Relaxed structures: Ta2O5

The amount of Sn in Ta2O5 was varied, by putting it in place of one Ta atom in cells of 28 and 14 atoms. In each cell the atoms and the lattice relaxed.

Ta2O5 (Pmmn), relaxed in SG4 (VASP):
{"group": "Pmmn", "origin": 2, "cell": {"a": 3.849, "b": 13.003, "c": 3.867}, "sites": [["O", "2a", 0.25, 0.25, 0.0027], ["O", "4e", 0.25, 0.1003, 0.5042], ["O", "4e", 0.25, 0.5649, 0.9988], ["Ta", "4e", 0.25, 0.1036, 0.0115]]}

Ta2O5 (Pmmn), relaxed in r2SCAN+D3(BJ) (our DFT code):
{"group": "Pmmn", "origin": 2, "cell": {"a": 3.83, "b": 12.989, "c": 3.869}, "sites": [["O", "2a", 0.25, 0.25, 0.0059], ["O", "4e", 0.25, 0.1007, 0.5093], ["O", "4e", 0.25, 0.5649, 0.9974], ["Ta", "4e", 0.25, 0.1041, 0.0281]]}

Sn substituting for Ta in Ta2O5 (Pmmn), 12.5% Sn, spin-polarized, relaxed in r2SCAN (our DFT code):
28
Lattice="-3.853 -0.0002 -3.8674 3.853 -0.0002 -3.8674 0 -13.0955 -0.0008" pbc="T T T"
Ta 0.002 -1.903 -7.728
O 0 -11.195 -5.802
O 1.926 -8.476 -5.769
O 1.926 -4.515 -5.796
O 0 -1.97 -5.799
Ta 0.005 -11.191 -3.868
Ta 3.848 -11.191 -3.868
O -1.926 -10.716 -3.869
O 1.926 -10.718 -3.868
O 0.049 -9.048 -3.868
O 3.804 -9.048 -3.868
Sn -1.926 -8.48 -3.868
Ta 1.926 -8.444 -3.868
O -1.926 -6.472 -3.868
O 1.926 -6.517 -3.869
Ta -1.926 -4.652 -3.872
Ta 1.926 -4.632 -3.872
O 0.003 -4.11 -3.868
O 3.85 -4.11 -3.868
O -1.926 -2.377 -3.867
O 1.926 -2.398 -3.867
Ta -0.002 -1.903 -3.861
O 0.006 -0.014 -3.867
O 3.847 -0.014 -3.867
O 1.926 -8.476 -1.968
O 0 -11.195 -1.935
O 1.926 -4.515 -1.943
O 0 -1.97 -1.932

Sn substituting for Ta in Ta2O5 (Pmmn), 12.5% Sn, spin-polarized, relaxed in PBEsol (our DFT code):
28
Lattice="-3.8539 0.0001 -3.8687 3.8539 0.0001 -3.8687 0 -13.0849 0.0001" pbc="T T T"
O 0 -11.204 -5.803
O 1.927 -8.461 -5.766
O 1.927 -4.502 -5.795
O 0 -1.968 -5.804
Ta 0.005 -11.178 -3.868
Ta 3.849 -11.178 -3.868
O -1.927 -10.714 -3.868
O 1.927 -10.705 -3.868
O 0.051 -9.052 -3.868
O 3.803 -9.052 -3.868
Sn -1.927 -8.465 -3.869
Ta 1.927 -8.44 -3.869
O -1.927 -6.455 -3.868
O 1.927 -6.511 -3.868
Ta -1.927 -4.633 -3.868
Ta 1.927 -4.626 -3.868
O 0.004 -4.104 -3.869
O 3.85 -4.104 -3.869
O -1.927 -2.377 -3.869
O 1.927 -2.395 -3.869
Ta -0.001 -1.905 -3.871
O 0.008 -0.016 -3.869
O 3.846 -0.016 -3.869
O 1.927 -8.461 -1.971
O 0 -11.204 -1.934
O 1.927 -4.502 -1.941
O 0 -1.968 -1.935
Ta 0.001 -1.905 -0.002

Sn substituting for Ta in Ta2O5 (Pmmn), 12.5% Sn, spin-polarized, relaxed in r2SCAN+D3(BJ) (our DFT code):
28
Lattice="-3.8464 -0.0002 -3.8629 3.8464 -0.0002 -3.8629 0 -13.0759 -0.0009" pbc="T T T"
Ta 0.002 -1.9 -7.719
O 0 -11.178 -5.795
O 1.923 -8.464 -5.763
O 1.923 -4.506 -5.789
O 0 -1.968 -5.793
Ta 0.005 -11.174 -3.863
Ta 3.841 -11.174 -3.863
O -1.923 -10.7 -3.864
O 1.923 -10.701 -3.864
O 0.048 -9.033 -3.864
O 3.798 -9.033 -3.864
Sn -1.923 -8.467 -3.864
Ta 1.923 -8.432 -3.864
O -1.923 -6.464 -3.864
O 1.923 -6.508 -3.865
Ta -1.923 -4.645 -3.867
Ta 1.923 -4.625 -3.867
O 0.003 -4.105 -3.864
O 3.844 -4.105 -3.864
O -1.923 -2.374 -3.863
O 1.923 -2.395 -3.863
Ta -0.002 -1.9 -3.856
O 0.006 -0.013 -3.863
O 3.84 -0.013 -3.863
O 1.923 -8.464 -1.966
O 0 -11.178 -1.932
O 1.923 -4.506 -1.94
O 0 -1.968 -1.93

Sn substituting for Ta in Ta2O5 (Pmmn), 25% Sn, relaxed in r2SCAN (our DFT code):
14
Lattice="-3.8574 0 0 0 0 -3.8799 0 -13.1845 0" pbc="T T T"
O 0 -11.333 -1.94
O -1.929 -8.445 -1.94
O -1.929 -4.517 -1.94
O 0 -1.997 -1.94
Ta 0 -11.273 0
O -1.929 -10.838 0
O 0 -9.17 0
Sn -1.929 -8.52 0
O -1.929 -6.49 0
Ta -1.929 -4.663 0
O 0 -4.128 0
O -1.929 -2.389 0
Ta 0 -1.904 0
O 0 -0.031 0

Sn substituting for Ta in Ta2O5 (Pmmn), 25% Sn, relaxed in PBEsol (our DFT code):
14
Lattice="-3.8567 0 0 0 0 -3.8815 0 -13.1916 -0.0001" pbc="T T T"
O 0 -11.36 -1.941
O -1.928 -8.407 -1.941
O -1.928 -4.519 -1.941
O 0 -1.995 -1.941
Ta 0 -11.287 0
O -1.928 -10.85 0
O 0 -9.191 0
Sn -1.928 -8.522 0
O -1.928 -6.485 0
Ta -1.928 -4.655 0
O 0 -4.124 0
O -1.928 -2.398 0
Ta 0 -1.915 0
O 0 -0.038 0

Sn substituting for Ta in Ta2O5 (Pmmn), 25% Sn, relaxed in SG4 (VASP):
14
Lattice="-3.867 0 0 0 0 -3.8863 0 -13.1859 0" pbc="T T T"
O 0 -11.351 -1.943
O -1.933 -8.41 -1.943
O -1.933 -4.519 -1.943
O 0 -1.992 -1.943
Ta 0 -11.278 0
O -1.933 -10.843 0
O 0 -9.185 0
Sn -1.933 -8.523 0
O -1.933 -6.483 0
Ta -1.933 -4.648 0
O 0 -4.122 0
O -1.933 -2.397 0
Ta 0 -1.92 0
O 0 -0.038 0

Sn substituting for Ta in Ta2O5 (Pmmn), 25% Sn, relaxed in r2SCAN+D3(BJ) (our DFT code):
14
Lattice="-3.8511 0 0 0 0 -3.8752 0 -13.1627 0" pbc="T T T"
O 0 -11.316 -1.938
O -1.926 -8.431 -1.938
O -1.926 -4.509 -1.938
O 0 -1.996 -1.938
Ta 0 -11.253 0
O -1.926 -10.817 0
O 0 -9.153 0
Sn -1.926 -8.506 0
O -1.926 -6.481 0
Ta -1.926 -4.656 0
O 0 -4.122 0
O -1.926 -2.386 0
Ta 0 -1.902 0
O 0 -0.031 0
